Relaxed structures: YInSe3

In YInSe3, a fraction x of the Se atoms was replaced by S. Every composition used one cell of 10 atoms with 6 of these sites, and the atoms and the lattice relaxed.

YInSe3 (Cm), relaxed in r2SCAN+D3(BJ) (our DFT code):
{"group": "Cm", "cell": {"a": 7.177, "b": 4.145, "c": 9.668, "beta": 90.02}, "sites": [["In", "2a", 0.3333, 0, 0.4315], ["Se", "2a", 0, 0, 0.5469], ["Se", "2a", 0.1665, 0.5, 0.8503], ["Se", "2a", 0.3334, 0, 0.1695], ["Y", "2a", 0.5, 0.5, 0.9953]]}

YInSe3 (Cm), relaxed in rVV10 (our DFT code):
{"group": "Cm", "cell": {"a": 7.289, "b": 4.21, "c": 9.645, "beta": 90.02}, "sites": [["In", "2a", 0.1666, 0.5, 0.5649], ["Se", "2a", 0.1665, 0.5, 0.8339], ["Se", "2a", 0.3335, 0, 0.1551], ["Se", "2a", 0.5, 0.5, 0.4447], ["Y", "2a", 0, 0, 0.0079]]}

YInSe3 (Cm), relaxed in BEEF-vdW (VASP):
{"group": "Cm", "cell": {"a": 7.292, "b": 4.212, "c": 10.118, "beta": 90.02}, "sites": [["In", "2a", 0.3333, 0, 0.423], ["Se", "2a", 0.1665, 0.5, 0.8629], ["Se", "2a", 0.3335, 0, 0.1683], ["Se", "2a", 0.5, 0.5, 0.5386], ["Y", "2a", 0, 0, 0.0005]]}

YInSe3 (Cm), relaxed in r2SCAN+D3(BJ)-ATM (our DFT code):
{"group": "Cm", "cell": {"a": 7.184, "b": 4.15, "c": 9.702, "beta": 90.02}, "sites": [["In", "2a", 0.3333, 0, 0.4308], ["Se", "2a", 0, 0, 0.5459], ["Se", "2a", 0.1665, 0.5, 0.8514], ["Se", "2a", 0.3334, 0, 0.1696], ["Y", "2a", 0.5, 0.5, 0.9958]]}

YInSe3 (Cm), relaxed in HSE06+D3(BJ) (our DFT code):
{"group": "Cm", "cell": {"a": 7.105, "b": 4.102, "c": 9.431, "beta": 90.0}, "sites": [["In", "2a", 0.1667, 0.5, 0.436], ["Se", "2a", 0.0001, 0, 0.5533], ["Se", "2a", 0.1666, 0.5, 0.1691], ["Se", "2a", 0.3333, 0, 0.8428], ["Y", "2a", 0.5, 0.5, 0.9923]]}

Y2In2Se5S (Cm), relaxed in r2SCAN+D3(BJ)-ATM (our DFT code):
{"group": "Cm", "cell": {"a": 20.529, "b": 4.119, "c": 7.13, "beta": 110.28}, "sites": [["In", "2a", 0.2821, 0, 0.618], ["In", "2a", 0.2827, 0.5, 0.1126], ["S", "2a", 0.2339, 0.5, 0.7338], ["Se", "2a", 0.0755, 0.5, 0.2425], ["Se", "2a", 0.076, 0, 0.7423], ["Se", "2a", 0.224, 0, 0.2235], ["Se", "2a", 0.4138, 0, 0.7477], ["Se", "2a", 0.4142, 0.5, 0.248], ["Y", "2a", 0.002, 0, 0.0018], ["Y", "2a", 0.0024, 0.5, 0.503]]}

Y2In2Se5S (Cm), relaxed in HSE06+D3(BJ) (our DFT code):
{"group": "Cm", "cell": {"a": 20.015, "b": 4.073, "c": 7.052, "beta": 110.6}, "sites": [["In", "2a", 0.2794, 0, 0.615], ["In", "2a", 0.2802, 0.5, 0.1101], ["S", "2a", 0.2306, 0.5, 0.7304], ["Se", "2a", 0.0796, 0.5, 0.2471], ["Se", "2a", 0.0803, 0, 0.7463], ["Se", "2a", 0.2205, 0, 0.2198], ["Se", "2a", 0.4139, 0, 0.7479], ["Se", "2a", 0.4144, 0.5, 0.2482], ["Y", "2a", 0.0037, 0, 0.0034], ["Y", "2a", 0.004, 0.5, 0.505]]}

Y2In2Se3S3 (Cm), relaxed in rVV10 (our DFT code):
{"group": "Cm", "cell": {"a": 20.048, "b": 4.135, "c": 7.131, "beta": 110.24}, "sites": [["In", "2a", 0.2756, 0.5, 0.107], ["In", "2a", 0.289, 0, 0.623], ["S", "2a", 0.0692, 0.5, 0.2331], ["S", "2a", 0.2329, 0.5, 0.7256], ["S", "2a", 0.4203, 0, 0.753], ["Se", "2a", 0.0831, 0, 0.7458], ["Se", "2a", 0.2159, 0, 0.2275], ["Se", "2a", 0.4127, 0.5, 0.2514], ["Y", "2a", 0.0033, 0, 0.0028], ["Y", "2a", 0.0048, 0.5, 0.5039]]}

Y2In2Se3S3 (Cm), relaxed in BEEF-vdW (VASP):
{"group": "Cm", "cell": {"a": 20.911, "b": 4.132, "c": 7.132, "beta": 109.5}, "sites": [["In", "2a", 0.2822, 0.5, 0.1132], ["In", "2a", 0.2941, 0, 0.6271], ["S", "2a", 0.0608, 0.5, 0.2251], ["S", "2a", 0.2406, 0.5, 0.7332], ["S", "2a", 0.4186, 0, 0.7507], ["Se", "2a", 0.0742, 0, 0.7394], ["Se", "2a", 0.2241, 0, 0.2336], ["Se", "2a", 0.4121, 0.5, 0.2513], ["Y", "2a", 0.0009, 0.5, 0.5007], ["Y", "2a", 0.499, 0.5, 0.9991]]}

Y2In2Se3S3 (Cm), relaxed in r2SCAN+D3(BJ)-ATM (our DFT code):
{"group": "Cm", "cell": {"a": 20.105, "b": 4.082, "c": 7.043, "beta": 109.89}, "sites": [["In", "2a", 0.2779, 0.5, 0.1096], ["In", "2a", 0.2902, 0, 0.6246], ["S", "2a", 0.0669, 0.5, 0.2302], ["S", "2a", 0.2366, 0.5, 0.7302], ["S", "2a", 0.4183, 0, 0.7508], ["Se", "2a", 0.0798, 0, 0.7429], ["Se", "2a", 0.2207, 0, 0.2319], ["Se", "2a", 0.4115, 0.5, 0.2501], ["Y", "2a", 0.0015, 0, 0.0009], ["Y", "2a", 0.0031, 0.5, 0.502]]}

Y2In2Se3S3 (Cm), relaxed in HSE06+D3(BJ) (our DFT code):
{"group": "Cm", "cell": {"a": 19.583, "b": 4.042, "c": 6.971, "beta": 110.23}, "sites": [["In", "2a", 0.2747, 0.5, 0.1056], ["In", "2a", 0.2881, 0, 0.622], ["S", "2a", 0.0708, 0.5, 0.235], ["S", "2a", 0.2335, 0.5, 0.7257], ["S", "2a", 0.419, 0, 0.7522], ["Se", "2a", 0.084, 0, 0.7466], ["Se", "2a", 0.217, 0, 0.2284], ["Se", "2a", 0.4114, 0.5, 0.2504], ["Y", "2a", 0.0035, 0, 0.0034], ["Y", "2a", 0.0047, 0.5, 0.5039]]}

Y2In2SeS5 (Cm), relaxed in r2SCAN+D3(BJ) (our DFT code):
{"group": "Cm", "cell": {"a": 19.726, "b": 4.025, "c": 6.968, "beta": 110.66}, "sites": [["In", "2a", 0.2814, 0.5, 0.1145], ["In", "2a", 0.2847, 0, 0.6184], ["S", "2a", 0.0705, 0.5, 0.2382], ["S", "2a", 0.2298, 0, 0.2324], ["S", "2a", 0.2311, 0.5, 0.7287], ["S", "2a", 0.4127, 0.5, 0.2464], ["S", "2a", 0.4155, 0, 0.7486], ["Se", "2a", 0.0797, 0, 0.7448], ["Y", "2a", 0.0016, 0, 0.0052], ["Y", "2a", 0.4996, 0, 0.496]]}

Y2In2SeS5 (Cm), relaxed in rVV10 (our DFT code):
{"group": "Cm", "cell": {"a": 19.737, "b": 4.075, "c": 7.056, "beta": 110.91}, "sites": [["In", "2a", 0.28, 0.5, 0.1132], ["In", "2a", 0.2839, 0, 0.6178], ["S", "2a", 0.0724, 0.5, 0.2403], ["S", "2a", 0.2262, 0, 0.2292], ["S", "2a", 0.2276, 0.5, 0.7251], ["S", "2a", 0.4139, 0.5, 0.2475], ["S", "2a", 0.4172, 0, 0.7503], ["Se", "2a", 0.0819, 0, 0.7466], ["Y", "2a", 0.0006, 0.5, 0.4962], ["Y", "2a", 0.0031, 0, 0.0071]]}

Y2In2SeS5 (Cm), relaxed in r2SCAN+D3(BJ)-ATM (our DFT code):
{"group": "Cm", "cell": {"a": 19.795, "b": 4.028, "c": 6.974, "beta": 110.6}, "sites": [["In", "2a", 0.2819, 0.5, 0.1151], ["In", "2a", 0.2851, 0, 0.6188], ["S", "2a", 0.0699, 0.5, 0.2374], ["S", "2a", 0.2304, 0, 0.2329], ["S", "2a", 0.2316, 0.5, 0.7294], ["S", "2a", 0.4127, 0.5, 0.2464], ["S", "2a", 0.4153, 0, 0.7484], ["Se", "2a", 0.0791, 0, 0.7443], ["Y", "2a", 0.0013, 0, 0.0048], ["Y", "2a", 0.4994, 0, 0.4958]]}

Y2In2SeS5 (Cm), relaxed in HSE06+D3(BJ) (our DFT code):
{"group": "Cm", "cell": {"a": 19.303, "b": 3.99, "c": 6.911, "beta": 110.98}, "sites": [["In", "2a", 0.2171, 0.5, 0.0508], ["In", "2a", 0.2211, 0, 0.5541], ["S", "2a", 0.084, 0.5, 0.9175], ["S", "2a", 0.0874, 0, 0.4205], ["S", "2a", 0.2713, 0, 0.2684], ["S", "2a", 0.2728, 0.5, 0.7758], ["S", "2a", 0.4262, 0, 0.0945], ["Se", "2a", 0.4173, 0.5, 0.5821], ["Y", "2a", 0.4968, 0.5, 0.0007], ["Y", "2a", 0.4994, 0, 0.4955]]}

YInS3 (Cm), relaxed in r2SCAN+D3(BJ) (our DFT code):
{"group": "Cm", "cell": {"a": 6.935, "b": 4.005, "c": 9.117, "beta": 90.01}, "sites": [["In", "2a", 0.3333, 0, 0.4348], ["S", "2a", 0.1666, 0.5, 0.8524], ["S", "2a", 0.3334, 0, 0.1702], ["S", "2a", 0.5, 0.5, 0.5431], ["Y", "2a", 0, 0, 0.9929]]}

YInS3 (Cm), relaxed in rVV10 (our DFT code):
{"group": "Cm", "cell": {"a": 7.021, "b": 4.055, "c": 9.094, "beta": 90.01}, "sites": [["In", "2a", 0.1666, 0.5, 0.5627], ["S", "2a", 0.1666, 0.5, 0.8327], ["S", "2a", 0.3334, 0, 0.1515], ["S", "2a", 0.5, 0.5, 0.4496], ["Y", "2a", 0, 0, 0.0101]]}

YInS3 (Cm), relaxed in BEEF-vdW (VASP):
{"group": "Cm", "cell": {"a": 7.012, "b": 4.049, "c": 9.59, "beta": 90.02}, "sites": [["In", "2a", 0.3336, 0, 0.424], ["S", "2a", 0.0003, 0, 0.5325], ["S", "2a", 0.1664, 0.5, 0.8675], ["S", "2a", 0.3333, 0, 0.1699], ["Y", "2a", 0.4998, 0.5, 0.9995]]}

YInS3 (Cm), relaxed in r2SCAN+D3(BJ)-ATM (our DFT code):
{"group": "Cm", "cell": {"a": 6.94, "b": 4.008, "c": 9.153, "beta": 90.01}, "sites": [["In", "2a", 0.1667, 0.5, 0.566], ["S", "2a", 0.1666, 0.5, 0.8296], ["S", "2a", 0.3334, 0, 0.1464], ["S", "2a", 0.5, 0.5, 0.458], ["Y", "2a", 0.5, 0.5, 0.0065]]}

YInS3 (Cm), relaxed in HSE06+D3(BJ) (our DFT code):
{"group": "Cm", "cell": {"a": 6.882, "b": 3.973, "c": 8.891, "beta": 90.02}, "sites": [["In", "2a", 0.3333, 0, 0.5606], ["S", "2a", 0.1668, 0.5, 0.1539], ["S", "2a", 0.3333, 0, 0.8304], ["S", "2a", 0.4999, 0.5, 0.4516], ["Y", "2a", 0, 0, 0.01]]}
